Relaxed structures: ScHf2B6

One point defect at a time was put into ScHf2B6: B vacancy; Sc-on-Hf antisite. The perfect cell has 27 atoms. Its lattice was held, and the atoms relaxed.

ScHf2B6 (P-31m), relaxed in r2SCAN (VASP):
{"group": "P-31m", "cell": {"a": 5.434, "c": 3.488}, "sites": [["B", "6k", 0, 0.3334, 0.4995], ["Hf", "2c", "1/3", "2/3", 0], ["Sc", "1a", 0, 0, 0]]}

ScHf2B6 (P-31m), relaxed in PBEsol (VASP):
{"group": "P-31m", "cell": {"a": 5.415, "c": 3.454}, "sites": [["B", "6k", 0, 0.3332, 0.4997], ["Hf", "2c", "1/3", "2/3", 0], ["Sc", "1a", 0, 0, 0]]}

A neutral B vacancy in ScHf2B6 (P-31m), 27-atom cell, relaxed in r2SCAN (VASP):
26
Lattice="-5.4338 0 -3.4875 2.7169 4.7058 -3.4875 2.7169 -4.7058 -3.4875" pbc="T T T"
Sc 0 0 -10.429
B -0.908 -1.582 -8.72
B -0.908 1.582 -8.72
Hf -0.002 -3.123 -6.951
Sc 0.006 0 -7.007
Hf -0.002 3.123 -6.951
B 1.818 0 -5.263
B 1.82 -3.135 -5.233
B -1.867 -3.006 -5.221
B 0.909 -1.566 -5.234
B -0.911 -1.543 -5.234
B -3.619 0 -5.203
B -1.805 0 -5.23
B 3.625 0 -5.233
B -0.911 1.543 -5.234
B 0.909 1.566 -5.234
B -1.867 3.006 -5.221
B 1.82 3.135 -5.233
Hf 0.003 -3.126 -3.508
Hf 2.71 -1.565 -3.491
Sc 0.001 0 -3.486
Hf 2.71 1.565 -3.491
Hf 0.003 3.126 -3.508
B 0.899 -1.573 -1.746
B -1.709 0 -1.741
B 0.899 1.573 -1.746

A neutral B vacancy in ScHf2B6 (P-31m), 27-atom cell, relaxed in PBEsol (VASP):
26
Lattice="-5.4152 0 -3.4539 2.7076 4.6897 -3.4539 2.7076 -4.6897 -3.4539" pbc="T T T"
Sc -0.001 0 -10.332
B -0.905 -1.573 -8.636
B -0.905 1.573 -8.636
Hf -0.003 -3.116 -6.883
Sc 0.003 0 -6.936
Hf -0.003 3.116 -6.883
B 1.813 -3.123 -5.183
B -1.859 -3.003 -5.171
B 0.905 -1.559 -5.185
B -0.905 -1.539 -5.183
B -3.609 0 -5.156
B -1.8 0 -5.177
B 1.81 0 -5.21
B 3.612 0 -5.185
B -0.905 1.539 -5.183
B 0.905 1.559 -5.185
B -1.859 3.003 -5.171
B 1.813 3.123 -5.183
Hf 0.002 -3.117 -3.475
Hf 2.701 -1.559 -3.458
Sc 0.002 0 -3.454
Hf 2.701 1.559 -3.458
Hf 0.002 3.117 -3.475
B 0.897 -1.566 -1.728
B -1.698 0 -1.725
B 0.897 1.566 -1.728

A neutral Sc-on-Hf antisite in ScHf2B6 (P-31m), 27-atom cell, relaxed in r2SCAN (VASP):
{"group": "R32", "cell": {"a": 9.412, "c": 10.463}, "sites": [["B", "18f", 0.1108, 0.2219, 0.6672], ["B", "18f", 0.1109, 0.5553, 0.6668], ["B", "18f", 0.1109, 0.2223, 0.3334], ["Hf", "6c", 0, 0, 0.1659], ["Hf", "9e", 0, 0.3335, 0.5], ["Sc", "3b", 0, 0, 0.5], ["Sc", "9e", 0, 0.6668, 0.5]]}

A neutral Sc-on-Hf antisite in ScHf2B6 (P-31m), 27-atom cell, relaxed in PBEsol (VASP):
{"group": "R32", "cell": {"a": 9.379, "c": 10.362}, "sites": [["B", "18f", 0.1108, 0.5554, 0.1668], ["B", "18f", 0.1109, 0.2219, 0.167], ["B", "18f", 0.111, 0.2223, 0.8335], ["Hf", "6c", 0, 0, 0.3339], ["Hf", "9d", 0, 0.3334, 0], ["Sc", "3a", 0, 0, 0], ["Sc", "9d", 0, 0.6668, 0]]}
